Computed properties of VCoB2 (I-4m2)

VCoB2 was modelled from MnCoB2 (I-4m2; itself made from FeB by substitution) by replacing Mn by V.

Structure relaxed by PBEsol in a DFT program. Also run on that structure: r2SCAN. Relaxed separately: the machine-learned potential SevenNet-l3i5.

Computing times, on virtual CPUs of a shared Intel Xeon (Granite Rapids) server
Method | k-points | One run
PBEsol | 12×12×12 | 2.1 min on 1 CPU
r2SCAN | 12×12×12 | 2.6 min on 1 CPU
SevenNet-l3i5 | n/a | under 1 s on 1 CPU
One run is the wall time to compute the 8-atom cell from scratch, at fixed geometry with those k-points, plus any analysis of its bands, orbitals and charges, which differs between methods.

The density of states is a broadened average over interpolated bands, and can be 20% or more from the value at the Fermi level itself. The properties listed below are for a state with no moment on Co.

The crystal is tetragonal (I-4m2). Its primitive cell in extended XYZ format, in Å:
8
Lattice="0 -2.9557 0 -2.9557 0 0 -1.4778 -1.4778 -7.5368" pbc="T T T"
B -1.478 -1.478 -2.527
B -2.956 -1.478 -6.03
B -2.956 -1.478 -1.507
B -2.956 -2.956 -5.01
V -1.478 -2.956 -6.721
V -1.478 -2.956 -0.816
Co -2.956 -2.956 -2.97
Co -1.478 -1.478 -4.567

Method | Formation energy (eV/atom) | Volume per atom (Å³) | Bulk modulus (GPa) | Density of states at E_F (states/eV per atom)
PBEsol | −0.662 | 8.23 | n/a | 0.50
SevenNet-l3i5 | −0.642 | 8.48 | 255 | n/a
r2SCAN | n/a | n/a | n/a | 0.43

It has no band gap in PBEsol, and the states at the Fermi level are mainly Co d and V d.

At 0 K, SevenNet-l3i5 finds no imaginary vibration in a supercell of 32 atoms.